Relaxed structures: CaTiCl5

In CaTiCl5, every Ti atom was replaced by V, Cr, Co or Ni. Each began in the structure of CaTiCl5, and the atoms and the lattice relaxed within its symmetry.

CaCrCl5 (C2/c), held on the lattice of CaTiCl5, spin-polarized, relaxed in PBEsol (Quantum ESPRESSO):
{"group": "C2/c", "cell": {"a": 10.944, "b": 7.792, "c": 9.253, "beta": 114.19}, "sites": [["Ca", "4e", 0, 0.4449, 0.75], ["Cl", "4e", 0, 0.0784, 0.75], ["Cl", "8f", 0.025, 0.2956, 0.4766], ["Cl", "8f", 0.229, 0.0341, 0.1193], ["Cr", "4a", 0, 0, 0]]}
